Crystal record: Cs2AgInI6 (P4/mmm)

This crystal was derived from Cs2LiAlI6 (P4/mmm; itself made from CsPbI3 by substitution) by replacing Al by In, then replacing Li by Ag.

How was it computed?
Structure relaxed by PBEsol in the program VASP. Relaxed separately: the machine-learned potential PET-OMAD-S.

Computing times, on virtual CPUs of a shared server
Method | k-points | One run
PBEsol (VASP) | 6×6×3 | 3.5 min on 4 CPUs
PET-OMAD-S | n/a | under 1 s on 1 CPU
One run is the wall time to compute the 10-atom cell from scratch, at fixed geometry with those k-points, plus any analysis of its bands, orbitals and charges, which differs between methods.

A machine-learned potential finds that this structure, once disturbed, distorts and gains at least 52 meV per atom. The density of states is a broadened average over interpolated bands, and can be 20% or more from the value at the Fermi level itself. The formation energy's elemental references include the I2 molecule.

What does the calculation predict?
Formation energy (eV/atom): PBEsol gives −1.032, PET-OMAD-S gives −0.979
Volume per atom (Å³): PBEsol gives 40.33, PET-OMAD-S gives 40.33
Bulk modulus (GPa): PET-OMAD-S gives 20
Density of states at E_F (states/eV per atom): PBEsol gives 0.14

It has no band gap in PBEsol, and the states at the Fermi level are mainly I p and Ag d.

What is known of its stability?
At 0 K, PET-OMAD-S finds it unstable, with imaginary vibration at the zone centre (down to 28i cm⁻¹).

Where are the atoms?
The crystal is tetragonal (P4/mmm). Its primitive cell in JSON:
{"lattice_angstrom": [[5.8531, 0.0, 0.0], [0.0, 5.8531, 0.0], [0.0, 0.0, 11.7721]], "species": ["Ag", "In", "I", "I", "I", "I", "I", "I", "Cs", "Cs"], "fractional": [[0.0, 0.0, 0.5], [0.0, 0.0, 0.0], [0.0, 0.5, 0.0], [0.5, 0.0, 0.0], [0.0, 0.0, 0.2465], [0.0, 0.5, 0.5], [0.5, 0.0, 0.5], [0.0, 0.0, 0.7535], [0.5, 0.5, 0.2689], [0.5, 0.5, 0.7311]]}